Relaxed structures: HfTi3Si4

One point defect at a time was put into HfTi3Si4: Si vacancy (next to 2 Hf, 2 Si and 5 Ti); Ti vacancy (site 1 of 2); Hf vacancy. The perfect cell has 32 atoms. Its lattice was held, and the atoms relaxed.

HfTi3Si4 (Pmc21), relaxed in r2SCAN:
{"group": "Pmc2_1", "cell": {"a": 7.326, "b": 5.061, "c": 6.623}, "sites": [["Hf", "2b", 0.5, 0.378, 0.3251], ["Si", "2a", 0, 0.0988, 0.954], ["Si", "2b", 0.5, 0.108, 0.9577], ["Si", "4c", 0.2422, 0.3901, 0.0435], ["Ti", "2a", 0, 0.3795, 0.3237], ["Ti", "4c", 0.2483, 0.1237, 0.6762]]}

HfTi3Si4 (Pmc21), relaxed in PBEsol:
{"group": "Pmc2_1", "cell": {"a": 7.299, "b": 5.036, "c": 6.574}, "sites": [["Hf", "2b", 0.5, 0.3788, 0.325], ["Si", "2a", 0, 0.0968, 0.9538], ["Si", "2b", 0.5, 0.1069, 0.9577], ["Si", "4c", 0.2418, 0.3917, 0.0438], ["Ti", "2a", 0, 0.3802, 0.3236], ["Ti", "4c", 0.2485, 0.1231, 0.6762]]}

A neutral Si vacancy (next to 2 Hf, 2 Si and 5 Ti) in HfTi3Si4 (Pmc21), 32-atom cell, relaxed in r2SCAN:
31
Lattice="0 5.061 6.6226 0 -5.061 6.6226 7.3259 -5.061 0" pbc="T T T"
Ti 1.809 -0.611 1.19
Hf 3.655 -3.151 2.141
Si 3.671 -0.545 3.027
Si 7.222 -5.674 3.059
Si 1.757 -1.957 3.588
Si 5.548 -1.981 3.574
Ti 1.809 -4.421 4.476
Ti 5.494 -4.413 4.491
Ti 1.818 0.634 4.458
Hf 3.668 -1.917 5.449
Ti 7.314 -1.916 5.432
Ti 0.016 -1.921 5.469
Si 0.012 -4.561 6.331
Si 0.002 0.516 6.315
Si 3.652 0.545 6.337
Si 3.658 -4.512 6.359
Si 5.553 -8.147 6.877
Si 1.789 -3.072 6.938
Si 5.556 -3.065 6.943
Si 1.779 2.001 6.894
Ti 5.511 -5.684 7.776
Ti 1.82 -0.6 7.795
Ti 5.501 -0.619 7.765
Ti 0.001 -3.174 8.774
Hf 3.695 -3.124 8.806
Ti 0.018 1.925 8.755
Si 7.315 -5.559 9.627
Si 3.718 -0.58 9.675
Si 1.781 -1.944 10.198
Ti 5.502 -4.489 11.134
Hf 3.688 -1.917 12.05

A neutral Si vacancy (next to 2 Hf, 2 Si and 5 Ti) in HfTi3Si4 (Pmc21), 32-atom cell, relaxed in PBEsol:
31
Lattice="0 5.0365 6.5742 0 -5.0365 6.5742 7.2992 -5.0365 0" pbc="T T T"
Ti 1.799 -0.606 1.184
Hf 3.64 -3.133 2.127
Si 7.183 -5.644 3.038
Si 3.656 -0.536 3.005
Si 1.747 -1.953 3.563
Si 5.53 -1.976 3.551
Ti 1.809 -4.403 4.442
Ti 1.808 0.628 4.423
Ti 5.471 -4.392 4.462
Ti 0.006 -1.92 5.421
Hf 3.652 -1.912 5.41
Ti 7.291 -1.912 5.391
Si 0.011 -4.549 6.279
Si 3.644 -4.498 6.316
Si 0.004 0.5 6.267
Si 3.64 0.539 6.287
Si 5.536 -8.102 6.837
Si 1.77 1.999 6.844
Si 1.779 -3.05 6.891
Si 5.539 -3.046 6.886
Ti 5.49 -5.653 7.721
Ti 1.819 -0.595 7.739
Ti 5.478 -0.614 7.706
Ti 0.002 -3.16 8.714
Hf 3.693 -3.103 8.743
Ti 0.009 1.92 8.695
Si 7.291 -5.523 9.556
Si 3.714 -0.571 9.603
Si 1.777 -1.943 10.125
Ti 5.482 -4.456 11.045
Hf 3.684 -1.911 11.958

A neutral Ti vacancy (site 1 of 2) in HfTi3Si4 (Pmc21), 32-atom cell, relaxed in r2SCAN:
31
Lattice="0 5.061 6.6226 0 -5.061 6.6226 7.3259 -5.061 0" pbc="T T T"
Ti 1.808 -0.655 1.164
Hf 3.686 -3.141 2.151
Si 7.319 -5.559 3.002
Si 3.691 -0.528 3.093
Si 1.78 -1.971 3.579
Si 5.551 -1.965 3.639
Ti 1.843 -4.432 4.484
Ti 5.511 -4.436 4.463
Ti 1.817 0.625 4.482
Ti 0.018 -1.897 5.461
Hf 3.635 -1.928 5.477
Ti 0.023 3.118 5.459
Si 7.275 -9.605 6.223
Si 7.323 -4.56 6.332
Si 3.694 0.56 6.29
Si 3.669 -4.521 6.356
Si 5.557 -8.136 6.879
Si 1.757 -3.126 6.915
Si 5.549 -3.085 6.901
Si 1.794 1.942 6.91
Ti 5.511 -5.7 7.794
Ti 1.814 -0.651 7.804
Ti 5.509 -0.633 7.798
Ti 7.321 -3.125 8.736
Ti 7.306 -8.198 8.774
Hf 3.674 -3.145 8.766
Si 3.674 -0.543 9.65
Si 7.278 -5.518 9.726
Si 1.766 -1.964 10.201
Si 5.558 -1.987 10.232
Hf 3.651 -1.897 12.083

A neutral Ti vacancy (site 1 of 2) in HfTi3Si4 (Pmc21), 32-atom cell, relaxed in PBEsol:
31
Lattice="0 5.0365 6.5742 0 -5.0365 6.5742 7.2992 -5.0365 0" pbc="T T T"
Ti 1.8 -0.645 1.156
Hf 3.678 -3.121 2.132
Si 7.287 -5.527 2.98
Si 3.686 -0.512 3.08
Si 1.775 -1.964 3.549
Si 5.534 -1.968 3.619
Ti 1.845 -4.41 4.448
Ti 5.489 -4.422 4.437
Ti 1.806 0.623 4.447
Ti 0.021 -1.89 5.419
Hf 3.618 -1.927 5.438
Ti 0.026 3.093 5.421
Si 7.238 -9.571 6.154
Si 3.688 0.551 6.228
Si 3.655 -4.505 6.313
Si 7.297 -4.548 6.287
Si 5.54 -8.088 6.825
Si 1.742 -3.106 6.866
Si 5.531 -3.063 6.854
Si 1.789 1.938 6.861
Ti 5.491 -5.671 7.738
Ti 1.81 -0.641 7.75
Ti 5.488 -0.626 7.741
Ti 7.276 -8.155 8.709
Hf 3.655 -3.123 8.699
Ti 0 1.932 8.669
Si 3.667 -0.537 9.579
Si 7.24 -5.469 9.669
Si 1.753 -1.955 10.124
Si 5.542 -2.011 10.168
Hf 3.634 -1.89 11.993

A neutral Hf vacancy in HfTi3Si4 (Pmc21), 32-atom cell, relaxed in r2SCAN:
31
Lattice="0 5.061 6.6226 0 -5.061 6.6226 7.3259 -5.061 0" pbc="T T T"
Ti 1.796 -0.653 1.167
Hf 3.663 -3.144 2.159
Si 7.305 -5.588 3.036
Si 3.663 -0.436 2.989
Si 1.8 -1.962 3.604
Si 5.526 -1.962 3.604
Ti 1.857 -4.443 4.474
Ti 5.469 -4.443 4.474
Ti 1.817 0.611 4.5
Ti 0.005 -1.894 5.445
Ti 7.321 -1.894 5.445
Hf 3.663 -1.906 5.469
Si 0.034 -4.516 6.319
Si 7.292 -4.516 6.319
Si 3.663 0.555 6.34
Si 3.663 -4.505 6.419
Si 5.547 -8.143 6.89
Si 1.779 1.979 6.89
Si 1.841 -3.096 7.043
Si 5.485 -3.096 7.043
Ti 5.53 -5.714 7.79
Ti 1.79 -0.596 7.773
Ti 5.536 -0.596 7.773
Ti 7.284 -8.218 8.771
Ti 0.042 1.903 8.771
Si 3.663 -0.599 9.588
Si 0.021 -0.527 9.659
Si 1.842 -2.046 10.098
Si 5.484 -2.046 10.098
Ti 5.509 -4.45 11.123
Hf 3.663 -1.891 12.073

A neutral Hf vacancy in HfTi3Si4 (Pmc21), 32-atom cell, relaxed in PBEsol:
31
Lattice="0 5.0365 6.5742 0 -5.0365 6.5742 7.2992 -5.0365 0" pbc="T T T"
Ti 1.787 -0.648 1.16
Hf 3.65 -3.12 2.137
Si 7.272 -5.559 3.018
Si 3.65 -0.392 2.953
Si 1.798 -1.954 3.577
Si 5.502 -1.954 3.577
Ti 1.857 -4.424 4.443
Ti 5.442 -4.424 4.443
Ti 1.805 0.602 4.471
Ti 0.007 -1.895 5.403
Hf 3.65 -1.901 5.43
Ti 7.292 -1.895 5.403
Si 0.041 -4.502 6.27
Si 7.259 -4.502 6.27
Si 3.65 0.547 6.292
Si 3.65 -4.49 6.38
Si 5.53 -8.097 6.837
Si 1.769 1.976 6.837
Si 1.841 -3.07 7.016
Si 5.459 -3.07 7.016
Ti 5.512 -5.685 7.735
Ti 1.782 -0.585 7.714
Ti 5.517 -0.585 7.714
Ti 7.249 -8.18 8.71
Ti 0.05 1.893 8.71
Si 3.65 -0.587 9.512
Si 0.027 -0.523 9.592
Si 1.844 -2.058 10.01
Si 5.455 -2.058 10.01
Ti 5.494 -4.434 11.045
Hf 3.65 -1.884 11.98
